Relaxed structures: Y2CSe

The outermost plane of Se on both faces of a (11-20) film of Y2CSe was replaced by S or Te. The film has 16 atoms in its cell. They relaxed, at the in-plane lattice that an earlier step gave it.

A (11-20) film of Y2CSe, about 7 Å thick (on the ordered crystal's own axes), relaxed in PBEsol (GPAW):
16
Lattice="6.8316 0 0 -2.0241 6.1145 0 0 0 18.5782" pbc="T T F"
Se -1.012 3.057 6.207
Y 1.599 1.464 6.608
Y 3.208 4.65 6.608
C 3.416 0 6.945
C 2.404 3.057 8.078
Se 0 0 8.294
Y 4.377 1.568 8.263
Y 0.431 4.547 8.263
Y 1.443 1.49 10.315
Se -1.012 3.057 10.284
Y 3.365 4.625 10.315
C 3.416 0 10.5
C 2.404 3.057 11.633
Y 4.221 1.593 11.971
Y 0.587 4.522 11.971
Se 0 0 12.371

A (11-20) film of Y2CSe, about 7 Å thick (on the ordered crystal's own axes), with S for the outermost Se, relaxed in PBEsol (GPAW):
16
Lattice="6.8316 0 0 -2.0241 6.1145 0 0 0 19.1652" pbc="T T F"
S -1.012 3.057 6.688
Y 1.56 1.485 6.919
Y 3.248 4.629 6.919
C 3.416 0 7.194
C 2.404 3.057 8.365
Y 4.384 1.573 8.522
Y 0.424 4.542 8.522
Se 0 0 8.607
Y 1.436 1.485 10.643
Se -1.012 3.057 10.559
Y 3.372 4.63 10.643
C 3.416 0 10.8
C 2.404 3.057 11.971
Y 4.26 1.572 12.247
Y 0.548 4.543 12.247
S 0 0 12.477

A (11-20) film of Y2CSe, about 7 Å thick (on the ordered crystal's own axes), with Te for the outermost Se, relaxed in PBEsol (GPAW):
16
Lattice="6.8316 0 0 -2.0241 6.1145 0 0 0 19.1652" pbc="T T F"
Te -1.012 3.057 6.184
Y 1.668 1.436 6.865
Y 3.14 4.679 6.865
C 3.416 0 7.311
C 2.404 3.057 8.381
Se 0 0 8.544
Y 4.371 1.56 8.617
Y 0.436 4.554 8.617
Y 1.448 1.497 10.548
Y 3.359 4.618 10.548
Se -1.012 3.057 10.621
C 3.416 0 10.784
C 2.404 3.057 11.854
Y 4.152 1.622 12.3
Y 0.655 4.493 12.3
Te 0 0 12.982
